Relaxed structures: Ti4SnPN2

In Ti4SnPN2, one Ti atom in 16 (site 2 of 2) was replaced by Zr or Nb. All runs used one cell of 32 atoms, in which the atoms and the lattice relaxed.

Ti4SnPN2 (P-6m2), relaxed in vdW-DF3-opt1 (Quantum ESPRESSO):
{"group": "P-6m2", "cell": {"a": 3.123, "c": 12.388}, "sites": [["N", "2i", "2/3", "1/3", 0.2704], ["P", "1d", "1/3", "2/3", 0.5], ["Sn", "1a", 0, 0, 0], ["Ti", "2g", 0, 0, 0.3621], ["Ti", "2h", "1/3", "2/3", 0.1845]]}

Ti4SnPN2 (P-6m2), relaxed in r2SCAN+rVV10 (our DFT code):
{"group": "P-6m2", "cell": {"a": 3.129, "c": 12.402}, "sites": [["N", "2i", "2/3", "1/3", 0.2707], ["P", "1d", "1/3", "2/3", 0.5], ["Sn", "1a", 0, 0, 0], ["Ti", "2g", 0, 0, 0.3629], ["Ti", "2h", "1/3", "2/3", 0.1844]]}

Ti4SnPN2 (P-6m2), relaxed in HSE06 (our DFT code):
{"group": "P-6m2", "cell": {"a": 3.117, "c": 12.369}, "sites": [["N", "2i", "2/3", "1/3", 0.271], ["P", "1d", "1/3", "2/3", 0.5], ["Sn", "1a", 0, 0, 0], ["Ti", "2g", 0, 0, 0.3628], ["Ti", "2h", "1/3", "2/3", 0.1851]]}

Zr substituting for Ti (site 2 of 2) in Ti4SnPN2 (P-6m2), 1 in 16, relaxed in r2SCAN (our DFT code):
{"group": "P3m1", "cell": {"a": 6.306, "c": 12.494}, "sites": [["N", "1c", "2/3", "1/3", 0.2726], ["N", "1c", "2/3", "1/3", 0.7285], ["N", "3d", 0.1664, 0.3327, 0.7279], ["N", "3d", 0.1709, 0.3418, 0.2752], ["P", "1a", 0, 0, 0.5006], ["P", "3d", 0.5006, 0.0012, 0.5013], ["Sn", "1b", "1/3", "2/3", 0], ["Sn", "3d", 0.3406, 0.1703, 0.9953], ["Ti", "1a", 0, 0, 0.8144], ["Ti", "1b", "1/3", "2/3", 0.3656], ["Ti", "1b", "1/3", "2/3", 0.6364], ["Ti", "3d", 0.001, 0.5005, 0.8126], ["Ti", "3d", 0.3329, 0.1664, 0.637], ["Ti", "3d", 0.3354, 0.1677, 0.3656], ["Ti", "3d", 0.5006, 0.0012, 0.1862], ["Zr", "1a", 0, 0, 0.1786]]}

Zr substituting for Ti (site 2 of 2) in Ti4SnPN2 (P-6m2), 1 in 16, relaxed in PBEsol (our DFT code):
{"group": "P3m1", "cell": {"a": 6.24, "c": 12.456}, "sites": [["N", "1c", "2/3", "1/3", 0.2719], ["N", "1c", "2/3", "1/3", 0.7288], ["N", "3d", 0.1665, 0.333, 0.7283], ["N", "3d", 0.1708, 0.3416, 0.2748], ["P", "1a", 0, 0, 0.5006], ["P", "3d", 0.5007, 0.0014, 0.5013], ["Sn", "1b", "1/3", "2/3", 0.9999], ["Sn", "3d", 0.3401, 0.17, 0.9953], ["Ti", "1a", 0, 0, 0.8144], ["Ti", "1b", "1/3", "2/3", 0.3653], ["Ti", "1b", "1/3", "2/3", 0.6371], ["Ti", "3d", 0.0008, 0.5004, 0.8128], ["Ti", "3d", 0.3329, 0.1664, 0.6379], ["Ti", "3d", 0.3351, 0.1676, 0.3646], ["Ti", "3d", 0.5003, 0.0006, 0.1862], ["Zr", "1a", 0, 0, 0.1785]]}

Zr substituting for Ti (site 2 of 2) in Ti4SnPN2 (P-6m2), 1 in 16, relaxed in vdW-DF3-opt1 (Quantum ESPRESSO):
{"group": "P3m1", "cell": {"a": 6.273, "c": 12.463}, "sites": [["N", "1c", "2/3", "1/3", 0.2719], ["N", "1c", "2/3", "1/3", 0.7288], ["N", "3d", 0.1664, 0.3328, 0.7285], ["N", "3d", 0.1709, 0.3418, 0.2747], ["P", "1a", 0, 0, 0.5006], ["P", "3d", 0.5005, 0.001, 0.5013], ["Sn", "1b", "1/3", "2/3", 0], ["Sn", "3d", 0.3401, 0.1701, 0.9952], ["Ti", "1a", 0, 0, 0.8146], ["Ti", "1b", "1/3", "2/3", 0.3648], ["Ti", "1b", "1/3", "2/3", 0.6376], ["Ti", "3d", 0.0007, 0.5003, 0.8129], ["Ti", "3d", 0.3329, 0.1665, 0.638], ["Ti", "3d", 0.3352, 0.1676, 0.3646], ["Ti", "3d", 0.5005, 0.0009, 0.186], ["Zr", "1a", 0, 0, 0.1782]]}

Zr substituting for Ti (site 2 of 2) in Ti4SnPN2 (P-6m2), 1 in 16, relaxed in r2SCAN+rVV10 (our DFT code):
{"group": "P3m1", "cell": {"a": 6.288, "c": 12.473}, "sites": [["N", "1c", "2/3", "1/3", 0.2724], ["N", "1c", "2/3", "1/3", 0.7285], ["N", "3d", 0.1663, 0.3327, 0.7281], ["N", "3d", 0.1709, 0.3418, 0.2751], ["P", "1a", 0, 0, 0.5006], ["P", "3d", 0.5005, 0.001, 0.5013], ["Sn", "1b", "1/3", "2/3", 0], ["Sn", "3d", 0.3406, 0.1703, 0.9953], ["Ti", "1a", 0, 0, 0.8149], ["Ti", "1b", "1/3", "2/3", 0.3654], ["Ti", "1b", "1/3", "2/3", 0.6366], ["Ti", "3d", 0.001, 0.5005, 0.813], ["Ti", "3d", 0.3329, 0.1665, 0.6371], ["Ti", "3d", 0.3354, 0.1677, 0.3654], ["Ti", "3d", 0.5006, 0.0012, 0.1858], ["Zr", "1a", 0, 0, 0.1782]]}

Zr substituting for Ti (site 2 of 2) in Ti4SnPN2 (P-6m2), 1 in 16, relaxed in HSE06 (our DFT code):
{"group": "P3m1", "cell": {"a": 6.264, "c": 12.443}, "sites": [["N", "1c", "2/3", "1/3", 0.2728], ["N", "1c", "2/3", "1/3", 0.7281], ["N", "3d", 0.1664, 0.3327, 0.7277], ["N", "3d", 0.171, 0.3421, 0.2755], ["P", "1a", 0, 0, 0.5006], ["P", "3d", 0.5004, 0.0009, 0.5013], ["Sn", "1b", "1/3", "2/3", 0.0001], ["Sn", "3d", 0.3403, 0.1702, 0.9952], ["Ti", "1a", 0, 0, 0.8139], ["Ti", "1b", "1/3", "2/3", 0.3655], ["Ti", "1b", "1/3", "2/3", 0.637], ["Ti", "3d", 0.0009, 0.5004, 0.8121], ["Ti", "3d", 0.3329, 0.1664, 0.6373], ["Ti", "3d", 0.3354, 0.1677, 0.3656], ["Ti", "3d", 0.5007, 0.0013, 0.1865], ["Zr", "1a", 0, 0, 0.1784]]}

Nb substituting for Ti (site 2 of 2) in Ti4SnPN2 (P-6m2), 1 in 16, relaxed in r2SCAN (our DFT code):
{"group": "P3m1", "cell": {"a": 6.295, "c": 12.425}, "sites": [["N", "1c", "2/3", "1/3", 0.2716], ["N", "1c", "2/3", "1/3", 0.729], ["N", "3d", 0.1669, 0.3338, 0.7285], ["N", "3d", 0.1714, 0.3428, 0.2737], ["Nb", "1a", 0, 0, 0.1819], ["P", "1a", 0, 0, 0.5003], ["P", "3d", 0.501, 0.002, 0.5004], ["Sn", "1b", "1/3", "2/3", 0.9995], ["Sn", "3d", 0.3351, 0.1675, 0.9986], ["Ti", "1a", 0, 0, 0.8135], ["Ti", "1b", "1/3", "2/3", 0.3651], ["Ti", "1b", "1/3", "2/3", 0.6365], ["Ti", "3d", 0.0009, 0.5004, 0.8143], ["Ti", "3d", 0.3324, 0.1662, 0.3628], ["Ti", "3d", 0.3331, 0.1666, 0.6371], ["Ti", "3d", 0.5005, 0.0009, 0.1854]]}

Nb substituting for Ti (site 2 of 2) in Ti4SnPN2 (P-6m2), 1 in 16, relaxed in PBEsol (our DFT code):
{"group": "P3m1", "cell": {"a": 6.229, "c": 12.392}, "sites": [["N", "1c", "2/3", "1/3", 0.2711], ["N", "1c", "2/3", "1/3", 0.7294], ["N", "3d", 0.1669, 0.3338, 0.729], ["N", "3d", 0.1707, 0.3414, 0.2731], ["Nb", "1a", 0, 0, 0.1817], ["P", "1a", 0, 0, 0.5003], ["P", "3d", 0.5009, 0.0019, 0.5004], ["Sn", "1b", "1/3", "2/3", 0.9995], ["Sn", "3d", 0.3352, 0.1676, 0.9985], ["Ti", "1a", 0, 0, 0.8137], ["Ti", "1b", "1/3", "2/3", 0.3642], ["Ti", "1b", "1/3", "2/3", 0.6374], ["Ti", "3d", 0.0007, 0.5004, 0.8144], ["Ti", "3d", 0.3329, 0.1665, 0.3622], ["Ti", "3d", 0.3331, 0.1666, 0.638], ["Ti", "3d", 0.5003, 0.0006, 0.1852]]}

Nb substituting for Ti (site 2 of 2) in Ti4SnPN2 (P-6m2), 1 in 16, relaxed in vdW-DF3-opt1 (Quantum ESPRESSO):
{"group": "P3m1", "cell": {"a": 6.264, "c": 12.395}, "sites": [["N", "1c", "2/3", "1/3", 0.2709], ["N", "1c", "2/3", "1/3", 0.7296], ["N", "3d", 0.1669, 0.3338, 0.7291], ["N", "3d", 0.171, 0.3421, 0.2731], ["Nb", "1a", 0, 0, 0.1816], ["P", "1a", 0, 0, 0.5003], ["P", "3d", 0.5009, 0.0018, 0.5004], ["Sn", "1b", "1/3", "2/3", 0.9996], ["Sn", "3d", 0.3353, 0.1677, 0.9984], ["Ti", "1a", 0, 0, 0.8139], ["Ti", "1b", "1/3", "2/3", 0.364], ["Ti", "1b", "1/3", "2/3", 0.6377], ["Ti", "3d", 0.0007, 0.5003, 0.8146], ["Ti", "3d", 0.3328, 0.1664, 0.362], ["Ti", "3d", 0.3332, 0.1666, 0.6381], ["Ti", "3d", 0.5003, 0.0006, 0.1851]]}

Nb substituting for Ti (site 2 of 2) in Ti4SnPN2 (P-6m2), 1 in 16, relaxed in r2SCAN+rVV10 (our DFT code):
{"group": "P3m1", "cell": {"a": 6.277, "c": 12.407}, "sites": [["N", "1c", "2/3", "1/3", 0.2714], ["N", "1c", "2/3", "1/3", 0.7292], ["N", "3d", 0.1669, 0.3337, 0.7287], ["N", "3d", 0.1714, 0.3427, 0.2735], ["Nb", "1a", 0, 0, 0.1814], ["P", "1a", 0, 0, 0.5003], ["P", "3d", 0.5009, 0.0019, 0.5004], ["Sn", "1b", "1/3", "2/3", 0.9996], ["Sn", "3d", 0.3352, 0.1676, 0.9985], ["Ti", "1a", 0, 0, 0.814], ["Ti", "1b", "1/3", "2/3", 0.3648], ["Ti", "1b", "1/3", "2/3", 0.6368], ["Ti", "3d", 0.0008, 0.5004, 0.8148], ["Ti", "3d", 0.3325, 0.1662, 0.3627], ["Ti", "3d", 0.3332, 0.1666, 0.6372], ["Ti", "3d", 0.5005, 0.0009, 0.185]]}

Nb substituting for Ti (site 2 of 2) in Ti4SnPN2 (P-6m2), 1 in 16, relaxed in HSE06 (our DFT code):
{"group": "P3m1", "cell": {"a": 6.26, "c": 12.355}, "sites": [["N", "1c", "2/3", "1/3", 0.2716], ["N", "1c", "2/3", "1/3", 0.7289], ["N", "3d", 0.1671, 0.3342, 0.7283], ["N", "3d", 0.1722, 0.3443, 0.2739], ["Nb", "1a", 0, 0, 0.1821], ["P", "1a", 0, 0, 0.5003], ["P", "3d", 0.5012, 0.0024, 0.5004], ["Sn", "1b", "1/3", "2/3", 0.9996], ["Sn", "3d", 0.3349, 0.1675, 0.9987], ["Ti", "1a", 0, 0, 0.8131], ["Ti", "1b", "1/3", "2/3", 0.365], ["Ti", "1b", "1/3", "2/3", 0.6368], ["Ti", "3d", 0.0007, 0.5004, 0.8139], ["Ti", "3d", 0.3321, 0.1661, 0.3619], ["Ti", "3d", 0.3329, 0.1665, 0.6375], ["Ti", "3d", 0.5004, 0.0008, 0.1861]]}
